Computed properties of TaNb3N4 (Cm)

TaNb3N4 was modelled from TaNb3P4 (Cm; itself made from NbP by substitution) by replacing P by N.

How was it computed?
VASP relaxed the cell in r2SCAN, with PBE PAW potentials (N, Nb_sv, Ta_pv), a 520 eV cutoff, Gaussian smearing of 0.02 eV. That geometry also served for revTPSS (VASP). A copy was also relaxed with PBEsol (VASP) and the machine-learned potential MACE-MPA-0.

Computing times, on virtual CPUs of a shared Intel Xeon server
Method | k-points | One run
r2SCAN (VASP) | 9×9×5 | not given
r2SCAN (GPAW) | 9×9×5 | 10 min on 8 CPUs
PBEsol (VASP) | 9×9×5 | not given
revTPSS (VASP) | 9×9×5 | not given
MACE-MPA-0 | n/a | under 1 s on 1 CPU
One run is the wall time to compute the 8-atom cell from scratch, at fixed geometry with those k-points, plus any analysis of its bands, orbitals and charges, which differs between methods.

Where are the atoms?
The crystal is monoclinic (Cm). Its primitive cell in extended XYZ format, in Å:
8
Lattice="0 -2.9055 0 5.3477 1.4527 0.0477 -1.6271 0 5.5758" pbc="T T T"
N 0.795 0 0.245
N 2.89 0 2.351
N -0.007 0 3.01
N 2.069 0 5.146
Nb 2.474 -1.453 0.725
Nb -1.214 -1.453 4.184
Nb 1.667 -1.453 3.509
Ta 4.94 0 1.442

Ta has 6 N at 2.21 to 2.25 Å; Nb has 6 N at 2.22 to 2.27 Å.

What is known of its stability?
At 0 K, MACE-MPA-0 finds no imaginary vibration in a supercell of 16 atoms.

What does the calculation predict?
Property | r2SCAN | PBEsol | MACE-MPA-0 | revTPSS
Band gap (eV) | 0.57 | 0.35 | n/a | 0.40
Formation energy (eV/atom) | −1.342 | −1.346 | −0.989 | n/a
Volume per atom (Å³) | 10.86 | 10.65 | 10.98 | n/a
Bulk modulus (GPa) | n/a | n/a | 351 | n/a
Harmonic-mean electron mass (m_e) | 0.492 | 0.461 | n/a | 0.467
Harmonic-mean hole mass (m_e) | 0.19 | n/a | n/a | 0.17

In r2SCAN the gap is indirect; the valence edge is mainly Nb d and Ta d; the conduction edge is mainly Nb d.